Relaxed structures: Mg7ZnO8

In Mg7ZnO8, every Zn atom was replaced by Cd or Hg. Each began in the structure of Mg7ZnO8, and the atoms and the lattice relaxed within its symmetry.

Mg7HgO8 (R-3m), unstable to distortion according to a learned potential, relaxed in PBEsol (VASP):
{"group": "R-3m", "cell": {"a": 3.017, "c": 60.421}, "sites": [["Hg", "3a", 0, 0, 0], ["Mg", "3b", 0, 0, 0.5], ["Mg", "6c", 0, 0, 0.1266], ["Mg", "6c", 0, 0, 0.2467], ["Mg", "6c", 0, 0, 0.3798], ["O", "6c", 0, 0, 0.0666], ["O", "6c", 0, 0, 0.1867], ["O", "6c", 0, 0, 0.3055], ["O", "6c", 0, 0, 0.44]]}
